Relaxed structures: MnFe2PtCo2

In MnFe2PtCo2, a fraction x of the Pt atoms was replaced by Pd. Every composition used one cell of 12 atoms with 2 of these sites, and the atoms and the lattice relaxed.

MnFe2PtCo2 (P2/m), spin-polarized, relaxed in r2SCAN (VASP):
{"group": "P2/m", "cell": {"a": 4.153, "b": 2.976, "c": 6.52, "beta": 108.54}, "sites": [["Co", "2n", 0.1698, 0.5, 0.3398], ["Fe", "2m", 0.3246, 0, 0.6489], ["Mn", "1a", 0, 0, 0], ["Pt", "1e", 0.5, 0.5, 0]]}

MnFe2PtCo2 (P2/m), spin-polarized, relaxed in PBEsol (VASP):
{"group": "P2/m", "cell": {"a": 4.048, "b": 2.976, "c": 6.375, "beta": 108.5}, "sites": [["Co", "2n", 0.1669, 0.5, 0.3338], ["Fe", "2m", 0.3227, 0, 0.6455], ["Mn", "1a", 0, 0, 0], ["Pt", "1e", 0.5, 0.5, 0]]}

Mn2Fe4PdPtCo4 (C2/m), spin-polarized, relaxed in PBEsol (VASP):
{"group": "C2/m", "cell": {"a": 8.104, "b": 5.904, "c": 6.398, "beta": 108.45}, "sites": [["Co", "4i", 0.1661, 0, 0.6655], ["Co", "4i", 0.1666, 0.5, 0.6655], ["Fe", "8j", 0.0885, 0.2513, 0.3539], ["Mn", "4e", 0.25, 0.25, 0], ["Pd", "2b", 0, 0.5, 0], ["Pt", "2a", 0, 0, 0]]}

MnFe2PdCo2 (P2/m), spin-polarized, relaxed in r2SCAN (VASP):
{"group": "P2/m", "cell": {"a": 4.127, "b": 2.971, "c": 6.528, "beta": 108.41}, "sites": [["Co", "2n", 0.17, 0.5, 0.34], ["Fe", "2m", 0.3245, 0, 0.6491], ["Mn", "1a", 0, 0, 0], ["Pd", "1e", 0.5, 0.5, 0]]}

MnFe2PdCo2 (started in P2/m), spin-polarized, relaxed in PBEsol (VASP):
{"group": "Cmmm", "cell": {"a": 4.052, "b": 12.175, "c": 2.936}, "sites": [["Co", "4j", 0, 0.1675, 0.5], ["Fe", "4i", 0, 0.3231, 0], ["Mn", "2a", 0, 0, 0], ["Pd", "2c", 0, 0.5, 0.5]]}
